Relaxed structures: KNaLi2Se2

Biaxial strain was applied to KNaLi2Se2 in the (001) plane. Positive strain is tensile. The atoms and the rest of the lattice relaxed, so that the only stress is the imposed one.

KNaLi2Se2 (P4mm), relaxed in PBE+D3(BJ) (VASP):
{"group": "P4mm", "cell": {"a": 4.29, "c": 6.981}, "sites": [["K", "1a", 0, 0, 0.3469], ["Li", "2c", 0, 0.5, 0.9973], ["Na", "1b", 0.5, 0.5, 0.665], ["Se", "1a", 0, 0, 0.7926], ["Se", "1b", 0.5, 0.5, 0.2008]]}

KNaLi2Se2 (P4mm), -2% biaxial strain in the (001) plane, relaxed in PBE (Quantum ESPRESSO) (doubtful):
{"group": "P4mm", "cell": {"a": 4.278, "c": 7.451}, "sites": [["K", "1a", 0, 0, 0.3506], ["Li", "2c", 0, 0.5, 0.9951], ["Na", "1b", 0.5, 0.5, 0.6867], ["Se", "1a", 0, 0, 0.7864], ["Se", "1b", 0.5, 0.5, 0.1861]]}

KNaLi2Se2 (P4mm), -2% biaxial strain in the (001) plane, relaxed in PBE+D3(BJ) (VASP):
{"group": "P4mm", "cell": {"a": 4.206, "c": 7.143}, "sites": [["K", "1a", 0, 0, 0.3514], ["Li", "2c", 0, 0.5, 0.9966], ["Na", "1b", 0.5, 0.5, 0.6689], ["Se", "1a", 0, 0, 0.7888], ["Se", "1b", 0.5, 0.5, 0.1976]]}

KNaLi2Se2 (P4mm), -1% biaxial strain in the (001) plane, relaxed in PBE (Quantum ESPRESSO) (doubtful):
{"group": "P4mm", "cell": {"a": 4.322, "c": 7.321}, "sites": [["K", "1a", 0, 0, 0.3491], ["Li", "2c", 0, 0.5, 0.996], ["Na", "1b", 0.5, 0.5, 0.6794], ["Se", "1a", 0, 0, 0.7889], ["Se", "1b", 0.5, 0.5, 0.1906]]}

KNaLi2Se2 (P4mm), -1% biaxial strain in the (001) plane, relaxed in PBE+D3(BJ) (VASP):
{"group": "P4mm", "cell": {"a": 4.249, "c": 7.055}, "sites": [["K", "1a", 0, 0, 0.3491], ["Li", "2c", 0, 0.5, 0.9971], ["Na", "1b", 0.5, 0.5, 0.6663], ["Se", "1a", 0, 0, 0.7908], ["Se", "1b", 0.5, 0.5, 0.1997]]}

KNaLi2Se2 (P4mm), +1% biaxial strain in the (001) plane, relaxed in PBE (Quantum ESPRESSO) (doubtful):
{"group": "P4mm", "cell": {"a": 4.409, "c": 7.107}, "sites": [["K", "1a", 0, 0, 0.3452], ["Li", "2c", 0, 0.5, 0.9972], ["Na", "1b", 0.5, 0.5, 0.6687], ["Se", "1a", 0, 0, 0.7943], ["Se", "1b", 0.5, 0.5, 0.1974]]}

KNaLi2Se2 (P4mm), +1% biaxial strain in the (001) plane, relaxed in PBE+D3(BJ) (VASP):
{"group": "P4mm", "cell": {"a": 4.335, "c": 6.906}, "sites": [["K", "1a", 0, 0, 0.3447], ["Li", "2c", 0, 0.5, 0.9976], ["Na", "1b", 0.5, 0.5, 0.6635], ["Se", "1a", 0, 0, 0.7947], ["Se", "1b", 0.5, 0.5, 0.2019]]}

KNaLi2Se2 (P4mm), +2% biaxial strain in the (001) plane, relaxed in PBE (Quantum ESPRESSO) (doubtful):
{"group": "P4mm", "cell": {"a": 4.453, "c": 7.026}, "sites": [["K", "1a", 0, 0, 0.3433], ["Li", "2c", 0, 0.5, 0.9976], ["Na", "1b", 0.5, 0.5, 0.6656], ["Se", "1a", 0, 0, 0.7968], ["Se", "1b", 0.5, 0.5, 0.1992]]}

KNaLi2Se2 (P4mm), +2% biaxial strain in the (001) plane, relaxed in PBE+D3(BJ) (VASP):
{"group": "P4mm", "cell": {"a": 4.378, "c": 6.839}, "sites": [["K", "1a", 0, 0, 0.3428], ["Li", "2c", 0, 0.5, 0.9977], ["Na", "1b", 0.5, 0.5, 0.6627], ["Se", "1a", 0, 0, 0.7966], ["Se", "1b", 0.5, 0.5, 0.2024]]}

KNaLi2Se2 (P4mm), +2% biaxial strain in the (001) plane, other dimensions held, relaxed in PBE (Quantum ESPRESSO) (doubtful):
{"group": "P4mm", "cell": {"a": 4.453, "c": 7.215}, "sites": [["K", "1a", 0, 0, 0.3448], ["Li", "2c", 0, 0.5, 0.9965], ["Na", "1b", 0.5, 0.5, 0.6765], ["Se", "1a", 0, 0, 0.7937], ["Se", "1b", 0.5, 0.5, 0.192]]}

KNaLi2Se2 (P4mm), +2% biaxial strain in the (001) plane, other dimensions held, relaxed in PBE+D3(BJ) (VASP):
{"group": "P4mm", "cell": {"a": 4.378, "c": 6.978}, "sites": [["K", "1a", 0, 0, 0.3446], ["Li", "2c", 0, 0.5, 0.9974], ["Na", "1b", 0.5, 0.5, 0.6659], ["Se", "1a", 0, 0, 0.7951], ["Se", "1b", 0.5, 0.5, 0.1997]]}
